Tetragonal ErMn2AlAs from first principles

This crystal was modelled from GdMn2AlAs (I4mm; itself made from GdMn2Ge2 by substitution) by replacing Gd by Er. The last PBEsol run on this cell left a force of 0.07 eV/Å, so it isn't at rest in the electronic state that this run found.

Method
VASP relaxed the cell in PBEsol, with PBE PAW potentials (Al, Mn_pv, As, Er), a 500 eV cutoff, Gaussian smearing of 0.1 eV. That geometry also served for r2SCAN (VASP). A copy was also relaxed with the machine-learned potential SevenNet-0.

Computing times, on virtual CPUs of a shared server
Method | k-points | One run
PBEsol (VASP) | 10×10×10 | 5.3 min on 8 CPUs
r2SCAN (VASP) | 10×10×10 | 22 min on 12 CPUs
SevenNet-0 | n/a | under 1 s on 1 CPU
One run is the wall time to compute the 5-atom cell from scratch, at fixed geometry with those k-points, plus any analysis of its bands, orbitals and charges, which differs between methods.

The formation energy's elemental references include antiferromagnetic fcc Mn. PBEsol: The 4f electrons are frozen in the core as in Lu3+, so there are no 4f levels or moments; without U the 4f levels lie too near the Fermi level. r2SCAN: The 4f electrons are frozen in the core as in Lu3+, so there are no 4f levels or moments; without U the 4f levels lie too near the Fermi level. Bulk ErMn2AlAs was computed with parallel spins. At its relaxed geometry under PBEsol, one antiparallel start ends about 50 meV per magnetic atom higher, and no other order was tried.

Properties
Property | Method and value
Formation energy (eV/atom) | PBEsol gives −0.365, SevenNet-0 gives −0.492
Spin moment per atom (μB) | PBEsol gives 1.31, r2SCAN gives 1.52
Volume per atom (Å³) | PBEsol gives 16.26, SevenNet-0 gives 16.52
Bulk modulus (GPa) | SevenNet-0 gives 87

It has no band gap in PBEsol, and the states at the Fermi level are mainly Er f.

Stability
At 0 K, SevenNet-0 finds no imaginary vibration in a supercell of 40 atoms.

Structure
The crystal is tetragonal (I4mm). Its primitive cell in fractional coordinates:
a, b, c = 3.898, 3.898, 6.019 Å; α, β, γ = 108.89°, 71.11°, 90°
Al 0.3817 0.6183 0.2366
Mn 0.7486 0.7514 0.5028
Mn 0.2486 0.2514 0.5028
As 0.6179 0.3821 0.7642
Er 0.0032 0.9968 0.9935